Relaxed structures: IrCo7Ni2

Films of IrCo7Ni2 with (100) faces were cut to different thicknesses. Each has the bulk's composition, and bare surfaces. Indices refer to the conventional cell of the ordered crystal (C2/m). The in-plane lattice was held at the bulk's, and all atoms relaxed.

The (100) surface of IrCo7Ni2 (C2/m), 6.2 Å film, spin-polarized, relaxed in PBEsol:
10
Lattice="2.5091 0 0 0 6.9475 0 0 0 18.0529" pbc="T T F"
Co 1.255 1.744 6.589
Ni 1.255 5.218 6.613
Co 0 3.528 7.702
Co 0 6.908 7.702
Ir 1.255 1.744 9.026
Co 1.255 5.218 9.026
Co 0 3.528 10.351
Co 0 6.908 10.351
Ni 1.255 5.218 11.44
Co 1.255 1.744 11.463

The (100) surface of IrCo7Ni2 (C2/m), 18.7 Å film, spin-polarized, relaxed in PBEsol:
30
Lattice="2.5091 0 0 0 6.9475 0 0 0 30.517" pbc="T T F"
Co 1.255 1.745 6.603
Ni 1.255 5.22 6.615
Co 0 3.531 7.707
Co 0 6.91 7.701
Ir 1.255 1.743 9.032
Co 1.255 5.216 9.032
Co 0 3.539 10.297
Co 0 6.903 10.309
Ni 1.255 5.224 11.536
Co 1.255 1.744 11.559
Co 0 0.018 12.733
Ni 0 3.483 12.754
Co 1.255 1.804 13.973
Co 1.255 5.171 13.988
Ir 0 0.015 15.259
Co 0 3.488 15.259
Co 1.255 1.806 16.529
Co 1.255 5.173 16.544
Co 0 0.012 17.784
Ni 0 3.494 17.763
Ni 1.255 1.753 18.981
Co 1.255 5.233 18.958
Co 0 0.074 20.208
Co 0 3.438 20.22
Co 1.255 1.761 21.485
Ir 1.255 5.234 21.485
Co 0 0.067 22.816
Co 0 3.446 22.81
Ni 1.255 1.757 23.902
Co 1.255 5.232 23.915
